Relaxed structures: PtPdNi2Si4

Biaxial strain was applied to PtPdNi2Si4 in the (001) plane. Positive strain is tensile. Indices refer to the conventional cell of the ordered crystal (Pm). The atoms and the rest of the lattice relaxed, so that the only stress is the imposed one.

PtPdNi2Si4 (Pm), relaxed in PBEsol (VASP):
{"group": "Pm", "cell": {"a": 5.357, "b": 3.436, "c": 5.803, "beta": 90.03}, "sites": [["Ni", "1a", 0.5049, 0, 0.3067], ["Ni", "1b", 0.9952, 0.5, 0.808], ["Pd", "1a", 0.0101, 0, 0.1843], ["Pt", "1b", 0.4907, 0.5, 0.6857], ["Si", "1a", 0.1694, 0, 0.5849], ["Si", "1a", 0.6789, 0, 0.923], ["Si", "1b", 0.3302, 0.5, 0.0866], ["Si", "1b", 0.8205, 0.5, 0.4208]]}

PtPdNi2Si4 (Pm), -1.6% biaxial strain in the (001) plane, relaxed in PBEsol (VASP):
{"group": "Pm", "cell": {"a": 5.271, "b": 3.381, "c": 5.897, "beta": 90.02}, "sites": [["Ni", "1a", 0.506, 0, 0.3069], ["Ni", "1b", 0.9941, 0.5, 0.8088], ["Pd", "1a", 0.0108, 0, 0.1853], ["Pt", "1b", 0.49, 0.5, 0.6868], ["Si", "1a", 0.1673, 0, 0.5815], ["Si", "1a", 0.681, 0, 0.9247], ["Si", "1b", 0.3317, 0.5, 0.0834], ["Si", "1b", 0.8192, 0.5, 0.4227]]}

PtPdNi2Si4 (Pm), -0.8% biaxial strain in the (001) plane, relaxed in PBEsol (VASP):
{"group": "Pm", "cell": {"a": 5.314, "b": 3.409, "c": 5.849, "beta": 90.02}, "sites": [["Ni", "1a", 0.5055, 0, 0.3068], ["Ni", "1b", 0.9945, 0.5, 0.8084], ["Pd", "1a", 0.0105, 0, 0.1848], ["Pt", "1b", 0.4903, 0.5, 0.6862], ["Si", "1a", 0.1683, 0, 0.5832], ["Si", "1a", 0.68, 0, 0.9238], ["Si", "1b", 0.331, 0.5, 0.085], ["Si", "1b", 0.8198, 0.5, 0.4217]]}

PtPdNi2Si4 (Pm), +0.8% biaxial strain in the (001) plane, relaxed in PBEsol (VASP):
{"group": "Pm", "cell": {"a": 5.399, "b": 3.464, "c": 5.758, "beta": 90.04}, "sites": [["Ni", "1a", 0.5042, 0, 0.3066], ["Ni", "1b", 0.996, 0.5, 0.8076], ["Pd", "1a", 0.0097, 0, 0.1838], ["Pt", "1b", 0.4911, 0.5, 0.6852], ["Si", "1a", 0.1705, 0, 0.5866], ["Si", "1a", 0.6778, 0, 0.9222], ["Si", "1b", 0.3296, 0.5, 0.0882], ["Si", "1b", 0.8211, 0.5, 0.4199]]}

PtPdNi2Si4 (Pm), +1.6% biaxial strain in the (001) plane, relaxed in PBEsol (VASP):
{"group": "Pm", "cell": {"a": 5.442, "b": 3.491, "c": 5.712, "beta": 90.05}, "sites": [["Ni", "1a", 0.5033, 0, 0.3064], ["Ni", "1b", 0.997, 0.5, 0.8073], ["Pd", "1a", 0.0092, 0, 0.1833], ["Pt", "1b", 0.4915, 0.5, 0.6846], ["Si", "1a", 0.1717, 0, 0.5884], ["Si", "1a", 0.6768, 0, 0.9213], ["Si", "1b", 0.3289, 0.5, 0.0898], ["Si", "1b", 0.8216, 0.5, 0.4189]]}

PtPdNi2Si4 (Pm), +1.6% biaxial strain in the (001) plane, other dimensions held, relaxed in PBEsol (VASP):
{"group": "Pm", "cell": {"a": 5.442, "b": 3.491, "c": 5.803, "beta": 90.03}, "sites": [["Ni", "1a", 0.5026, 0, 0.3055], ["Ni", "1b", 0.9977, 0.5, 0.8065], ["Pd", "1a", 0.008, 0, 0.185], ["Pt", "1b", 0.4927, 0.5, 0.6864], ["Si", "1a", 0.1729, 0, 0.5863], ["Si", "1a", 0.6781, 0, 0.9222], ["Si", "1b", 0.3277, 0.5, 0.0877], ["Si", "1b", 0.8203, 0.5, 0.4205]]}
